Relaxed structures: PbGe

Films of PbGe with (11-20) faces were cut to different thicknesses. Each has the bulk's composition, and bare surfaces. The in-plane lattice was held at the bulk's, and all atoms relaxed.

PbGe (P3m1), relaxed in PBEsol (GPAW):
{"group": "P3m1", "cell": {"a": 3.923, "c": 11.889}, "sites": [["Ge", "1a", 0, 0, 0.714], ["Ge", "1c", "2/3", "1/3", 0.2592], ["Ge", "1c", "2/3", "1/3", 0.6158], ["Pb", "1a", 0, 0, 0.1126], ["Pb", "1a", 0, 0, 0.4143], ["Pb", "1c", "2/3", "1/3", 0.8841]]}

The (11-20) surface of PbGe (P3m1), 3.9 Å film, relaxed in PBEsol (GPAW):
12
Lattice="11.8903 0 0 0 6.7953 0 0 0 14.9471" pbc="T T F"
Pb 6.243 5.032 5.55
Ge 4.043 0.059 6.159
Ge 5.247 2.374 6.729
Ge 7.858 2.865 7.338
Pb 2.018 1.939 7.377
Pb 10.262 1.321 7.454
Pb 10.262 4.719 7.493
Pb 2.018 5.337 7.57
Ge 7.858 6.262 7.609
Ge 5.247 5.772 8.218
Ge 4.043 3.457 8.788
Pb 6.243 1.635 9.397

The (11-20) surface of PbGe (P3m1), 5.8 Å film, relaxed in PBEsol (GPAW):
18
Lattice="11.8903 0 0 0 6.7953 0 0 0 16.8943" pbc="T T F"
Pb 10.854 5.345 6.07
Ge 3.265 5.549 6.184
Pb 1.201 0.947 6.793
Pb 6.738 5.743 6.755
Ge 9.291 0.725 7.091
Ge 4.336 0.844 7.06
Pb 6.822 1.944 8.447
Ge 3.182 2.616 8.447
Pb 10.884 2.911 8.447
Ge 4.338 5.045 8.447
Pb 1.277 5.09 8.447
Ge 9.14 5.246 8.447
Ge 9.291 0.725 9.803
Ge 4.336 0.844 9.835
Pb 1.201 0.947 10.101
Pb 6.738 5.743 10.139
Ge 3.265 5.549 10.71
Pb 10.854 5.345 10.825

The (11-20) surface of PbGe (P3m1), 7.8 Å film, relaxed in PBEsol (GPAW):
24
Lattice="11.8903 0 0 0 6.7953 0 0 0 18.8414" pbc="T T F"
Pb 6.548 5.373 6.118
Ge 4.448 0.505 6.467
Pb 1.873 1.937 6.592
Ge 8.736 0.245 6.714
Ge 2.329 5.795 6.84
Pb 11.152 5.623 7.383
Pb 7.185 2.452 7.807
Pb 10.52 2.359 8.188
Ge 4.286 2.471 8.221
Ge 4.408 5.121 8.191
Ge 8.395 5.092 8.509
Pb 1.463 3.798 9.368
Pb 1.463 0.4 9.473
Ge 8.395 1.695 10.333
Ge 4.286 5.869 10.62
Ge 4.408 1.723 10.651
Pb 10.52 5.757 10.653
Pb 7.185 5.85 11.034
Pb 11.152 2.225 11.459
Ge 2.329 2.398 12.002
Ge 8.736 3.642 12.128
Pb 1.873 5.335 12.25
Ge 4.448 3.903 12.374
Pb 6.548 1.975 12.723
